Relaxed structures from a DFT study of interstitial Ni in MoSi2 (P6222)

They can include metastable forms and reference structures, such as a clean host or a free molecule. Learned potentials proposed many of the starting structures, and made any amorphous part.

A periodic cell (Mo24NiSi48), relaxed in r2SCAN:
73
Lattice="0 -7.9397 -6.5772 0 -7.9397 6.5772 -9.1679 0 -6.5772" pbc="T T T"
Ni -9.167 -7.94 -12.061
Si -7.763 -8.605 -10.743
Mo -5.711 -5.941 -8.751
Si -7.975 -4.617 -8.773
Mo -8.01 -9.945 -8.722
Si -5.695 -8.582 -8.748
Si -8.054 -7.256 -8.731
Si -9.041 -14.333 -6.804
Si -6.837 -13.194 -6.582
Mo -4.583 -11.909 -6.562
Si -6.855 -10.612 -6.566
Si -4.591 -9.241 -6.584
Mo -2.338 -7.986 -6.626
Mo -6.875 -7.933 -6.572
Si -9.161 -6.65 -6.563
Si -4.573 -6.655 -6.583
Si -6.873 -5.262 -6.574
Mo -9.165 -3.99 -6.586
Mo -4.581 -3.971 -6.55
Si -6.871 -2.64 -6.576
Si -5.68 -15.19 -4.387
Si -5.744 -12.555 -4.363
Si -7.992 -11.278 -4.388
Si -3.428 -11.263 -4.366
Mo -5.729 -9.921 -4.394
Si -8.035 -8.594 -4.402
Si -3.491 -8.627 -4.384
Si -5.717 -7.282 -4.393
Mo -3.455 -5.951 -4.382
Mo -8.027 -5.947 -4.393
Si -1.139 -4.652 -4.396
Si -5.774 -4.599 -4.385
Si -8.032 -3.286 -4.398
Si -3.398 -3.338 -4.386
Mo -5.719 -1.986 -4.384
Mo -7.967 -13.871 -4.34
Mo -1.206 -9.946 -4.342
Si -1.407 -7.27 -4.171
Si -3.479 -15.236 -2.198
Mo -1.168 -13.881 -2.244
Si -3.43 -12.57 -2.176
Si -5.744 -11.251 -2.176
Si -1.2 -11.264 -2.195
Mo -8.007 -9.941 -2.243
Mo -3.464 -9.941 -2.174
Si -5.696 -8.585 -2.197
Si -1.121 -8.623 -2.156
Si -8.026 -7.309 -2.238
Si -3.479 -7.3 -2.172
Mo -5.709 -5.936 -2.219
Si -7.98 -4.603 -2.221
Si -3.435 -4.62 -2.188
Si -5.739 -3.321 -2.189
Si -1.196 -3.339 -2.222
Mo -3.466 -2.006 -2.22
Mo -1.165 -5.938 -2.144
Si -0.129 -1.548 -0.226
Si -2.296 -13.24 0.001
Mo -0.001 -11.89 -0.008
Si -2.293 -10.619 0.004
Si -4.594 -9.226 -0.006
Si -0.006 -9.228 0.013
Mo -6.826 -7.893 -0.049
Mo -2.29 -7.946 0.005
Si -4.576 -6.639 -0.008
Si -2.312 -5.267 0.012
Si -2.331 -2.686 -0.005
Mo -1.147 -9.929 2.184
Si -3.454 -8.596 2.185
Si -1.136 -7.285 2.173
Mo -3.447 -5.956 2.183
Si -1.179 -4.6 2.192
Si -1.15 -8.572 4.338

A periodic cell (Mo24NiSi48, charge -2), relaxed in r2SCAN:
73
Lattice="0 -7.9397 -6.5772 0 -7.9397 6.5772 -9.1679 0 -6.5772" pbc="T T T"
Si -7.779 -8.604 -10.745
Si -5.693 -8.593 -8.753
Mo -5.715 -5.943 -8.753
Si -7.969 -4.616 -8.751
Mo -8.002 -9.959 -8.716
Si -8.046 -7.271 -8.718
Si -9.053 -14.34 -6.802
Mo -2.35 -8.002 -6.651
Si -6.84 -13.206 -6.578
Si -6.855 -10.627 -6.57
Si -4.591 -9.26 -6.593
Mo -6.876 -7.952 -6.575
Si -4.604 -6.673 -6.62
Si -6.87 -5.242 -6.574
Si -6.87 -2.629 -6.577
Si -9.125 -6.658 -6.533
Mo -9.15 -3.944 -6.55
Ni -0.053 -7.899 -5.431
Mo -3.56 -5.994 -4.543
Si -5.681 -15.192 -4.392
Si -5.744 -12.555 -4.367
Si -8.006 -11.285 -4.378
Si -3.428 -11.248 -4.372
Mo -5.74 -9.935 -4.412
Si -8.031 -8.604 -4.399
Si -3.505 -8.589 -4.395
Si -5.727 -7.301 -4.408
Mo -8.019 -5.947 -4.388
Si -1.163 -4.681 -4.371
Si -5.772 -4.6 -4.409
Si -3.398 -3.375 -4.403
Si -8.031 -3.273 -4.385
Mo -5.724 -1.98 -4.387
Mo -7.969 -13.867 -4.33
Mo -1.222 -9.934 -4.323
Si -1.479 -7.203 -4.106
Si -3.48 -15.243 -2.207
Mo -1.172 -13.882 -2.25
Si -3.434 -12.55 -2.183
Si -1.206 -11.257 -2.191
Si -5.749 -11.233 -2.19
Mo -8.002 -9.928 -2.229
Mo -3.459 -9.929 -2.188
Si -5.68 -8.574 -2.204
Si -8.028 -7.312 -2.235
Si -3.406 -7.252 -2.221
Mo -5.697 -5.939 -2.217
Si -3.409 -4.67 -2.217
Si -7.971 -4.605 -2.218
Si -1.188 -3.363 -2.202
Si -5.727 -3.334 -2.198
Mo -3.469 -2.022 -2.236
Si -1.099 -8.596 -2.144
Mo -1.075 -5.988 -2.017
Si -0.113 -1.515 -0.19
Si -2.306 -13.227 -0.024
Mo -4.595 -11.855 -0.007
Mo -0.005 -11.901 -0.013
Si -2.295 -10.603 0.004
Si -4.589 -9.228 -0.018
Si -0.004 -9.245 0.017
Mo -2.282 -7.957 0.031
Mo -6.835 -7.889 -0.039
Si -4.558 -6.65 -0.023
Si -2.3 -5.257 0.029
Mo -4.577 -3.978 0.011
Si -2.322 -2.674 -0.015
Mo -1.134 -9.944 2.188
Si -3.458 -8.606 2.183
Si -1.127 -7.293 2.18
Mo -3.445 -5.953 2.183
Si -1.18 -4.582 2.198
Si -1.145 -8.588 4.348

A periodic cell (Mo24NiSi48, charge -4), relaxed in r2SCAN:
73
Lattice="0 -7.9397 -6.5772 0 -7.9397 6.5772 -9.1679 0 -6.5772" pbc="T T T"
Si -7.798 -8.611 -10.744
Si -5.694 -8.596 -8.752
Mo -8.003 -9.956 -8.708
Si -8.045 -7.258 -8.715
Mo -5.726 -5.937 -8.749
Si -7.988 -4.585 -8.721
Si -9.048 -14.345 -6.809
Mo -2.358 -8.019 -6.669
Si -6.836 -13.204 -6.577
Si -6.851 -10.632 -6.572
Si -4.577 -9.272 -6.6
Mo -6.879 -7.956 -6.582
Si -4.604 -6.68 -6.625
Si -6.886 -5.234 -6.563
Si -6.907 -2.628 -6.602
Si -9.13 -6.655 -6.521
Ni -0.055 -7.943 -5.477
Mo -3.549 -5.997 -4.554
Si -5.695 -15.197 -4.394
Si -5.745 -12.562 -4.355
Si -7.991 -11.282 -4.391
Si -3.441 -11.243 -4.369
Mo -5.693 -9.952 -4.435
Si -8.007 -8.577 -4.42
Si -3.483 -8.592 -4.4
Si -5.719 -7.305 -4.412
Mo -7.981 -5.969 -4.375
Si -1.168 -4.665 -4.357
Si -5.763 -4.601 -4.411
Si -3.391 -3.378 -4.4
Si -8.023 -3.281 -4.365
Mo -5.736 -1.974 -4.389
Mo -7.98 -13.872 -4.331
Mo -1.236 -9.926 -4.295
Si -1.451 -7.2 -4.118
Mo -8 -9.844 -2.338
Si -8.033 -7.303 -2.25
Si -3.478 -15.245 -2.207
Mo -1.185 -13.86 -2.249
Si -3.443 -12.547 -2.179
Si -1.21 -11.258 -2.18
Si -5.769 -11.22 -2.2
Mo -3.461 -9.923 -2.173
Si -5.674 -8.569 -2.223
Si -3.404 -7.242 -2.226
Mo -5.676 -5.929 -2.219
Si -3.395 -4.663 -2.208
Si -7.971 -4.609 -2.217
Si -5.716 -3.336 -2.199
Si -1.122 -3.327 -2.156
Mo -3.471 -2.021 -2.246
Si -1.101 -8.585 -2.139
Mo -1.069 -5.968 -2.022
Si -0.101 -1.591 -0.247
Mo -6.836 -7.888 -0.05
Si -2.307 -13.235 -0.027
Mo -4.607 -11.855 -0.005
Mo -0.002 -11.904 -0.008
Si -2.3 -10.607 0.009
Si -4.599 -9.228 -0.02
Si -0.006 -9.235 0.022
Mo -2.28 -7.951 0.034
Si -4.559 -6.648 -0.024
Si -2.315 -5.254 0.045
Mo -4.59 -3.996 0.016
Si -2.308 -2.694 -0.007
Mo -0.076 -3.997 0.168
Mo -1.144 -9.941 2.17
Si -3.459 -8.61 2.184
Si -1.124 -7.291 2.184
Mo -3.461 -5.964 2.195
Si -1.207 -4.595 2.227
Si -1.099 -8.584 4.338

A periodic cell (Mo24NiSi48, charge -3, atomic moments summing to 0.8 μB), relaxed in r2SCAN:
73
Lattice="0 -7.9397 -6.5772 0 -7.9397 6.5772 -9.1679 0 -6.5772" pbc="T T T"
Si -7.782 -8.604 -10.748
Si -5.692 -8.594 -8.754
Mo -5.716 -5.942 -8.754
Mo -7.995 -9.958 -8.714
Si -8.046 -7.271 -8.717
Si -7.97 -4.612 -8.743
Si -9.054 -14.331 -6.808
Mo -2.365 -8.003 -6.657
Si -6.837 -13.211 -6.575
Mo -4.577 -11.917 -6.561
Si -6.854 -10.629 -6.565
Si -4.592 -9.261 -6.594
Mo -6.88 -7.961 -6.572
Si -4.605 -6.678 -6.624
Si -6.87 -5.244 -6.572
Si -6.872 -2.623 -6.583
Si -9.127 -6.667 -6.529
Mo -9.162 -3.946 -6.538
Ni -0.055 -7.896 -5.441
Mo -3.56 -5.993 -4.548
Si -5.687 -15.188 -4.396
Si -5.745 -12.556 -4.362
Si -8.006 -11.286 -4.377
Si -3.426 -11.246 -4.368
Mo -5.727 -9.94 -4.407
Si -8.028 -8.605 -4.397
Si -3.497 -8.594 -4.401
Si -5.726 -7.303 -4.409
Mo -8.01 -5.95 -4.397
Si -1.168 -4.679 -4.368
Si -5.771 -4.598 -4.409
Si -3.399 -3.376 -4.404
Si -8.027 -3.274 -4.383
Mo -5.725 -1.978 -4.391
Mo -7.976 -13.859 -4.316
Mo -1.218 -9.938 -4.311
Si -1.476 -7.199 -4.104
Mo -1.17 -13.873 -2.266
Si -3.477 -15.236 -2.209
Si -3.429 -12.549 -2.184
Si -1.205 -11.261 -2.186
Si -5.754 -11.234 -2.19
Mo -8.002 -9.932 -2.244
Mo -3.456 -9.927 -2.188
Si -5.682 -8.58 -2.205
Si -8.035 -7.311 -2.24
Si -3.405 -7.249 -2.221
Mo -5.695 -5.936 -2.217
Si -3.409 -4.671 -2.215
Si -7.974 -4.608 -2.217
Si -1.185 -3.359 -2.2
Si -5.725 -3.332 -2.195
Mo -3.47 -2.021 -2.24
Si -1.098 -8.596 -2.141
Mo -1.076 -5.987 -2.01
Si -0.113 -1.522 -0.194
Si -2.305 -13.237 -0.029
Mo -4.596 -11.857 -0.006
Mo 0 -11.896 -0.003
Si -2.294 -10.604 0.004
Si -4.587 -9.225 -0.021
Si -0.004 -9.241 0.022
Mo -2.278 -7.956 0.034
Mo -6.823 -7.889 -0.046
Si -4.559 -6.65 -0.025
Si -2.302 -5.252 0.032
Si -2.325 -2.668 -0.011
Mo -1.145 -9.948 2.182
Si -3.461 -8.604 2.182
Si -1.128 -7.294 2.181
Mo -3.456 -5.95 2.184
Si -1.18 -4.58 2.195
Si -1.135 -8.589 4.347

A periodic cell (Mo24NiSi48, charge -3, atomic moments summing to 2.5 μB), relaxed in r2SCAN:
73
Lattice="0 -7.9397 -6.5772 0 -7.9397 6.5772 -9.1679 0 -6.5772" pbc="T T T"
Si -7.781 -8.608 -10.751
Mo -5.716 -5.938 -8.755
Si -7.976 -4.613 -8.761
Mo -7.985 -9.949 -8.71
Si -5.701 -8.584 -8.749
Si -8.051 -7.264 -8.728
Si -9.047 -14.31 -6.82
Mo -2.372 -7.969 -6.676
Si -6.839 -13.195 -6.581
Mo -4.573 -11.904 -6.56
Si -6.846 -10.624 -6.559
Si -4.59 -9.237 -6.59
Mo -6.885 -7.931 -6.569
Si -9.152 -6.653 -6.557
Si -4.585 -6.652 -6.6
Si -6.869 -5.249 -6.579
Mo -9.156 -3.968 -6.571
Mo -4.58 -3.953 -6.561
Si -6.875 -2.636 -6.582
Mo -9.12 -11.883 -6.544
Ni -0.022 -7.915 -5.483
Si -5.697 -15.19 -4.398
Si -5.746 -12.554 -4.368
Si -7.991 -11.274 -4.378
Si -3.421 -11.258 -4.361
Mo -5.725 -9.923 -4.398
Si -8.034 -8.598 -4.398
Si -3.478 -8.625 -4.401
Si -5.712 -7.293 -4.4
Mo -3.488 -5.976 -4.434
Mo -8.012 -5.947 -4.4
Si -1.148 -4.655 -4.379
Si -5.774 -4.598 -4.395
Si -3.398 -3.352 -4.393
Si -8.029 -3.292 -4.381
Mo -5.73 -1.98 -4.393
Mo -7.967 -13.856 -4.314
Mo -1.199 -9.976 -4.289
Si -1.433 -7.265 -4.154
Mo -1.158 -13.913 -2.288
Si -3.484 -15.231 -2.212
Si -3.423 -12.567 -2.185
Si -1.19 -11.282 -2.171
Si -5.744 -11.246 -2.184
Mo -8.007 -9.946 -2.24
Mo -3.46 -9.946 -2.17
Si -5.688 -8.588 -2.2
Si -8.046 -7.31 -2.242
Si -3.457 -7.295 -2.185
Mo -5.704 -5.936 -2.222
Si -7.991 -4.618 -2.203
Si -3.435 -4.635 -2.199
Si -5.732 -3.323 -2.189
Si -1.198 -3.339 -2.207
Mo -3.483 -2.018 -2.226
Si -1.112 -8.62 -2.142
Mo -1.138 -5.965 -2.102
Si -0.126 -1.541 -0.212
Mo -6.819 -7.896 -0.069
Si -2.291 -13.231 -0.021
Si -2.286 -10.625 0.011
Si -4.589 -9.226 -0.011
Si 0 -9.229 0.022
Mo -2.287 -7.945 0.012
Si -4.577 -6.641 -0.018
Si -2.31 -5.251 0.013
Si -2.334 -2.66 0.005
Mo -1.159 -9.917 2.194
Si -3.46 -8.592 2.187
Si -1.136 -7.295 2.173
Mo -3.469 -5.954 2.169
Si -1.185 -4.596 2.194
Si -1.145 -8.578 4.34

A periodic cell (Mo24NiSi48, charge -1, atomic moments summing to 0.8 μB), relaxed in r2SCAN:
73
Lattice="0 -7.9397 -6.5772 0 -7.9397 6.5772 -9.1679 0 -6.5772" pbc="T T T"
Ni -9.147 -7.928 -12.071
Si -7.75 -8.596 -10.747
Si -5.674 -8.568 -8.751
Mo -5.696 -5.93 -8.753
Si -7.956 -4.602 -8.768
Mo -7.986 -9.934 -8.717
Si -8.036 -7.243 -8.733
Si -9.031 -14.308 -6.803
Si -6.817 -13.19 -6.58
Mo -9.141 -11.87 -6.568
Mo -4.566 -11.896 -6.563
Si -6.833 -10.603 -6.563
Si -9.155 -9.211 -6.561
Si -4.572 -9.227 -6.588
Mo -2.333 -7.967 -6.633
Mo -6.86 -7.926 -6.57
Si -9.144 -6.646 -6.561
Si -4.554 -6.646 -6.587
Si -6.858 -5.254 -6.576
Mo -9.153 -3.986 -6.575
Si -6.852 -2.626 -6.581
Mo -4.562 -3.962 -6.548
Si -5.67 -15.176 -4.396
Si -5.728 -12.547 -4.362
Si -7.971 -11.268 -4.389
Si -3.408 -11.252 -4.364
Mo -5.697 -9.912 -4.395
Si -8.014 -8.586 -4.399
Si -3.466 -8.62 -4.393
Si -5.695 -7.274 -4.394
Mo -8.002 -5.938 -4.396
Mo -3.434 -5.941 -4.384
Si -5.755 -4.59 -4.387
Si -1.124 -4.64 -4.392
Si -8.012 -3.277 -4.394
Si -3.378 -3.328 -4.389
Mo -5.701 -1.976 -4.386
Mo -7.957 -13.848 -4.327
Mo -1.181 -9.948 -4.334
Si -1.382 -7.259 -4.173
Mo -1.143 -13.875 -2.267
Mo -7.992 -9.936 -2.259
Si -3.458 -15.218 -2.202
Si -3.407 -12.559 -2.181
Si -1.178 -11.26 -2.189
Si -5.73 -11.242 -2.179
Mo -3.441 -9.932 -2.178
Si -5.679 -8.582 -2.199
Si -1.105 -8.618 -2.155
Si -8.02 -7.299 -2.235
Si -3.462 -7.292 -2.173
Mo -5.69 -5.926 -2.222
Si -7.965 -4.598 -2.215
Si -3.417 -4.609 -2.187
Si -5.723 -3.311 -2.187
Si -1.174 -3.325 -2.218
Mo -3.449 -1.996 -2.223
Mo -1.153 -5.929 -2.139
Si -0.105 -1.547 -0.228
Mo -6.793 -7.893 -0.06
Si -2.276 -13.235 -0.007
Si -2.271 -10.606 0.002
Si -4.576 -9.214 -0.01
Mo -2.267 -7.932 0.007
Si -4.56 -6.633 -0.012
Si -2.298 -5.255 0.014
Si -2.316 -2.668 -0.003
Mo -1.136 -9.917 2.182
Si -3.44 -8.582 2.184
Si -1.123 -7.274 2.175
Mo -3.447 -5.945 2.181
Si -1.162 -4.59 2.189
Si -1.122 -8.563 4.338

A periodic cell (Mo54NiSi108), relaxed in r2SCAN:
163
Lattice="0 0 13.1544 13.7519 0 0 6.876 11.9095 0" pbc="T T T"
Si 11.464 2.64 0.002
Si 2.345 2.691 0
Mo 4.591 3.972 -0.001
Mo 9.171 3.96 0.003
Si 11.457 5.263 0.001
Si 16.047 5.278 0.001
Si 4.58 6.631 0.001
Si 9.17 6.646 0.001
Mo 11.456 7.948 0.003
Mo 16.036 7.937 0
Si 18.282 9.218 0
Si 9.163 9.269 0.002
Ni 0 0 1.096
Si 3.503 0.686 2.192
Si 8.033 0.651 2.192
Mo 1.209 2.016 2.242
Mo 5.735 1.99 2.192
Mo 10.288 1.995 2.212
Si 3.427 3.33 2.208
Si 7.987 3.333 2.194
Si 12.608 3.301 2.189
Si 5.749 4.625 2.195
Si 10.342 4.618 2.191
Si 14.929 4.616 2.201
Mo 12.612 5.948 2.188
Mo 3.438 5.955 2.196
Mo 8.016 5.962 2.188
Si 5.699 7.294 2.201
Si 10.286 7.292 2.191
Si 14.879 7.285 2.195
Si 8.019 8.608 2.189
Si 12.64 8.577 2.194
Si 17.201 8.579 2.208
Mo 10.34 9.916 2.212
Mo 14.893 9.92 2.192
Mo 19.418 9.894 2.243
Si 17.125 11.224 2.193
Si 12.595 11.258 2.192
Si 12.341 0.658 2.412
Si 8.287 11.253 2.413
Si 10.267 0.639 4.41
Si 1.126 0.687 4.427
Si 5.72 0.657 4.39
Mo 3.47 2 4.407
Mo 8.019 1.989 4.385
Mo 12.59 2.008 4.432
Si 5.75 3.323 4.391
Si 10.325 3.335 4.394
Si 14.938 3.339 4.392
Si 3.427 4.627 4.392
Si 7.999 4.625 4.384
Si 12.588 4.622 4.383
Mo 5.727 5.95 4.388
Mo 10.313 5.955 4.376
Mo 14.9 5.961 4.388
Si 8.04 7.289 4.383
Si 12.628 7.285 4.384
Si 17.2 7.283 4.392
Si 5.688 8.571 4.392
Si 10.302 8.575 4.394
Si 14.877 8.587 4.392
Mo 8.036 9.903 4.432
Mo 12.607 9.922 4.386
Mo 17.157 9.911 4.407
Si 19.5 11.223 4.427
Si 10.36 11.271 4.41
Si 14.907 11.254 4.39
Mo 2.295 0.002 6.581
Mo 6.876 0 6.575
Si 4.594 1.299 6.582
Si 9.159 1.303 6.584
Si 13.749 1.303 6.594
Si 2.299 2.677 6.583
Si 6.876 2.674 6.577
Si 11.448 2.682 6.589
Mo 4.588 3.978 6.583
Mo 9.165 3.975 6.575
Mo 13.756 3.979 6.579
Si 6.875 5.271 6.579
Si 11.46 5.276 6.576
Si 16.046 5.276 6.581
Si 4.581 6.634 6.581
Si 9.168 6.634 6.576
Si 13.752 6.638 6.579
Mo 6.871 7.93 6.579
Mo 11.462 7.934 6.574
Mo 16.039 7.931 6.583
Si 9.179 9.227 6.588
Si 13.751 9.236 6.577
Si 18.328 9.233 6.583
Si 6.878 10.607 6.594
Si 11.468 10.606 6.584
Si 16.034 10.61 6.582
Mo 18.332 11.907 6.581
Si 3.468 0.652 8.764
Si 8.036 0.651 8.766
Si 12.624 0.653 8.752
Mo 1.149 1.987 8.766
Mo 5.74 1.984 8.762
Mo 10.303 1.986 8.766
Si 3.422 3.329 8.765
Si 8.002 3.318 8.768
Si 12.581 3.336 8.758
Si 5.754 4.618 8.769
Si 10.33 4.622 8.77
Si 14.919 4.629 8.762
Mo 3.438 5.955 8.772
Mo 8.025 5.95 8.771
Mo 12.602 5.959 8.772
Si 5.709 7.28 8.762
Si 10.298 7.287 8.77
Si 14.874 7.291 8.77
Si 8.047 8.573 8.758
Si 12.625 8.591 8.768
Si 17.206 8.58 8.765
Mo 10.325 9.924 8.766
Mo 14.889 9.925 8.762
Mo 19.478 9.922 8.766
Si 8.003 11.256 8.752
Si 12.592 11.258 8.766
Si 17.16 11.257 8.764
Si 1.158 0.632 10.918
Mo 3.467 2.006 10.94
Mo 12.594 2.01 10.914
Si 14.942 3.338 10.936
Si 5.685 8.572 10.936
Mo 8.033 9.901 10.914
Mo 17.161 9.905 10.941
Si 19.469 11.278 10.918
Si 10.267 0.642 10.954
Si 5.721 0.655 10.954
Mo 8.016 1.986 10.96
Si 5.752 3.319 10.954
Si 10.331 3.319 10.963
Si 3.429 4.626 10.956
Si 8.004 4.615 10.962
Si 12.576 4.634 10.951
Mo 5.729 5.95 10.961
Mo 10.313 5.955 10.969
Mo 14.897 5.96 10.962
Si 8.051 7.275 10.951
Si 12.623 7.295 10.962
Si 17.198 7.284 10.957
Si 10.296 8.591 10.963
Si 14.875 8.591 10.954
Mo 12.611 9.925 10.96
Si 10.36 11.268 10.954
Si 14.907 11.255 10.954
Si 13.888 1.55 12.933
Si 6.739 10.359 12.933
Mo 2.35 0.041 13.104
Si 4.597 1.303 13.139
Si 9.165 1.287 13.146
Mo 13.755 3.996 13.134
Mo 6.872 7.913 13.133
Si 11.462 10.622 13.146
Si 16.03 10.606 13.139
Mo 18.276 11.867 13.103
Mo 6.876 -0.001 13.15
Si 6.88 2.665 13.152
Si 6.88 5.251 13.152
Si 13.747 6.658 13.152
Si 13.747 9.244 13.151

A periodic cell (Mo54NiSi108, charge -2), relaxed in r2SCAN:
163
Lattice="0 0 13.1544 13.7519 0 0 6.876 11.9095 0" pbc="T T T"
Si 2.33 2.686 0.01
Mo 4.582 3.974 0.002
Si 11.449 5.269 -0.001
Si 16.038 5.277 0.005
Si 4.576 6.637 0.002
Mo 11.452 7.948 0.009
Mo 16.031 7.934 0.003
Si 9.155 9.264 0.007
Ni 13.697 0.033 1.147
Mo 10.195 1.954 2.053
Si 8.019 0.633 2.17
Si 3.494 0.683 2.2
Mo 5.729 1.99 2.186
Si 3.422 3.329 2.212
Si 7.977 3.332 2.168
Si 12.586 3.268 2.212
Si 5.745 4.628 2.193
Si 10.33 4.59 2.176
Si 14.918 4.608 2.213
Mo 12.611 5.936 2.186
Mo 8.007 5.962 2.185
Mo 17.186 5.955 2.19
Si 5.695 7.302 2.204
Si 10.28 7.282 2.189
Si 14.875 7.277 2.199
Si 8.011 8.608 2.197
Si 12.638 8.568 2.196
Si 17.197 8.589 2.206
Mo 10.334 9.916 2.205
Mo 14.88 9.908 2.181
Si 12.592 11.254 2.191
Si 17.111 11.251 2.18
Mo 1.208 2.019 2.255
Mo 19.414 9.892 2.252
Si 8.267 11.248 2.417
Si 12.267 0.732 2.472
Si 1.14 0.666 4.447
Si 5.725 0.653 4.386
Si 10.347 0.686 4.357
Mo 3.477 2.001 4.412
Mo 8.031 1.986 4.378
Si 5.758 3.322 4.387
Si 10.35 3.289 4.361
Si 14.949 3.334 4.419
Si 3.432 4.629 4.393
Si 8.015 4.614 4.372
Si 12.598 4.594 4.394
Mo 5.732 5.948 4.388
Mo 10.317 5.943 4.373
Mo 14.908 5.961 4.39
Si 8.046 7.281 4.382
Si 12.634 7.274 4.385
Si 17.206 7.289 4.388
Si 5.695 8.579 4.395
Si 10.305 8.566 4.391
Si 14.887 8.591 4.388
Mo 8.052 9.891 4.443
Mo 12.614 9.919 4.385
Mo 17.163 9.914 4.402
Si 10.361 11.264 4.411
Si 14.931 11.262 4.377
Si 19.53 11.259 4.43
Mo 12.679 1.959 4.555
Mo 6.882 0.001 6.57
Si 4.602 1.297 6.582
Si 9.184 1.293 6.562
Si 13.789 1.297 6.624
Si 2.309 2.684 6.59
Si 6.89 2.667 6.567
Si 11.463 2.693 6.602
Mo 4.598 3.978 6.586
Mo 9.174 3.971 6.572
Mo 13.778 4.021 6.615
Si 6.885 5.267 6.571
Si 11.468 5.278 6.572
Si 16.053 5.281 6.585
Si 4.587 6.634 6.577
Si 9.175 6.627 6.571
Si 13.76 6.635 6.585
Mo 6.876 7.925 6.582
Mo 11.465 7.933 6.573
Mo 16.047 7.934 6.586
Si 9.188 9.221 6.593
Si 13.758 9.234 6.57
Si 18.334 9.243 6.581
Si 6.887 10.596 6.598
Si 11.477 10.603 6.582
Si 16.048 10.614 6.573
Mo 9.193 11.904 6.595
Mo 18.344 11.892 6.605
Si 12.633 0.648 8.756
Si 3.475 0.653 8.77
Si 8.042 0.653 8.754
Mo 1.162 1.985 8.772
Mo 5.74 1.984 8.757
Mo 10.306 1.987 8.766
Si 3.43 3.33 8.768
Si 8.008 3.319 8.759
Si 12.585 3.345 8.761
Si 5.759 4.619 8.765
Si 10.335 4.625 8.765
Si 14.93 4.637 8.772
Mo 3.446 5.955 8.774
Mo 8.027 5.95 8.767
Mo 12.598 5.97 8.779
Si 5.713 7.283 8.763
Si 10.303 7.289 8.769
Si 14.876 7.295 8.77
Si 8.048 8.575 8.762
Si 12.628 8.591 8.766
Si 17.212 8.577 8.761
Mo 5.738 9.916 8.776
Mo 10.33 9.92 8.767
Mo 14.886 9.924 8.754
Si 8.011 11.252 8.759
Si 12.598 11.257 8.762
Si 17.159 11.255 8.761
Si 1.151 0.632 10.926
Si 10.258 0.64 10.947
Si 5.709 0.654 10.949
Mo 3.46 2.004 10.945
Mo 12.592 2.009 10.909
Si 14.937 3.34 10.943
Si 5.679 8.571 10.942
Mo 8.033 9.904 10.928
Mo 17.148 9.899 10.924
Si 14.896 11.253 10.946
Si 19.469 11.273 10.925
Mo 8.004 1.984 10.95
Si 5.743 3.32 10.953
Si 10.326 3.329 10.957
Si 3.424 4.627 10.961
Si 7.992 4.623 10.95
Si 12.57 4.638 10.954
Mo 5.719 5.949 10.955
Mo 10.318 5.968 10.956
Mo 14.896 5.961 10.962
Si 8.046 7.28 10.954
Si 12.617 7.297 10.962
Si 17.193 7.288 10.958
Si 10.291 8.591 10.964
Si 14.872 8.592 10.953
Mo 12.601 9.92 10.957
Si 10.349 11.266 10.96
Si 13.869 1.543 12.941
Si 6.737 10.388 12.96
Mo 2.33 0.037 13.117
Si 4.584 1.3 13.139
Si 9.128 1.278 13.111
Si 6.869 2.674 13.142
Si 11.451 2.655 13.134
Mo 9.147 4.01 13.119
Mo 13.748 3.992 13.136
Si 6.872 5.26 13.144
Si 9.161 6.638 13.146
Mo 6.865 7.926 13.136
Si 13.738 9.24 13.147
Si 11.452 10.619 13.147
Si 16.019 10.597 13.131
Mo 13.727 11.9 13.139
Mo 18.262 11.857 13.08
Si 13.741 6.655 13.153
Si 18.278 9.237 13.151

A periodic cell (Mo24NiSi48), relaxed in HSE06:
73
Lattice="0 -7.9397 -6.5772 0 -7.9397 6.5772 -9.1679 0 -6.5772" pbc="T T T"
Si -7.77 -8.602 -10.75
Si -7.974 -4.615 -8.771
Mo -8.008 -9.941 -8.727
Si -5.697 -8.58 -8.747
Si -8.052 -7.254 -8.733
Mo -5.706 -5.939 -8.748
Si -9.042 -14.34 -6.798
Si -6.835 -13.198 -6.584
Mo -4.585 -11.909 -6.564
Si -6.858 -10.613 -6.568
Si -4.593 -9.242 -6.585
Mo -2.353 -7.989 -6.633
Mo -6.878 -7.932 -6.571
Si -4.575 -6.653 -6.582
Si -9.163 -6.647 -6.564
Si -6.874 -5.26 -6.575
Si -6.872 -2.637 -6.575
Mo -4.584 -3.97 -6.55
Ni 0 -7.939 -5.483
Si -5.682 -15.188 -4.386
Si -5.742 -12.555 -4.364
Si -7.991 -11.275 -4.386
Si -3.429 -11.265 -4.366
Mo -5.726 -9.919 -4.396
Si -8.034 -8.595 -4.4
Si -3.488 -8.63 -4.384
Si -5.715 -7.28 -4.393
Mo -3.442 -5.958 -4.379
Mo -8.025 -5.947 -4.393
Si -1.136 -4.653 -4.396
Si -5.771 -4.6 -4.386
Si -8.034 -3.286 -4.398
Si -3.4 -3.339 -4.387
Mo -5.728 -1.981 -4.381
Mo -7.959 -13.861 -4.332
Mo -1.214 -9.957 -4.333
Si -1.4 -7.275 -4.175
Si -3.479 -15.236 -2.198
Mo -1.164 -13.881 -2.237
Si -3.431 -12.57 -2.177
Si -1.2 -11.265 -2.194
Si -5.743 -11.25 -2.178
Mo -8.01 -9.94 -2.236
Mo -3.467 -9.942 -2.173
Si -5.696 -8.584 -2.197
Si -1.123 -8.624 -2.156
Si -8.023 -7.308 -2.236
Si -3.477 -7.301 -2.171
Mo -5.704 -5.933 -2.222
Si -7.979 -4.602 -2.221
Si -3.436 -4.62 -2.189
Si -5.737 -3.321 -2.19
Si -1.196 -3.338 -2.222
Mo -3.47 -2.008 -2.222
Mo -1.166 -5.94 -2.149
Si -0.129 -1.539 -0.22
Mo -6.816 -7.891 -0.056
Si -2.297 -13.242 0.002
Mo -0.002 -11.902 -0.01
Si -2.294 -10.619 0.003
Si -4.593 -9.227 -0.006
Si -0.005 -9.232 0.012
Mo -2.29 -7.947 0.007
Si -4.576 -6.637 -0.009
Si -2.311 -5.266 0.009
Mo 0 -3.977 -0.012
Si -2.334 -2.683 -0.007
Mo -1.146 -9.931 2.184
Si -3.456 -8.598 2.185
Si -1.136 -7.285 2.175
Mo -3.446 -5.96 2.182
Si -1.179 -4.603 2.193
Si -1.152 -8.573 4.341
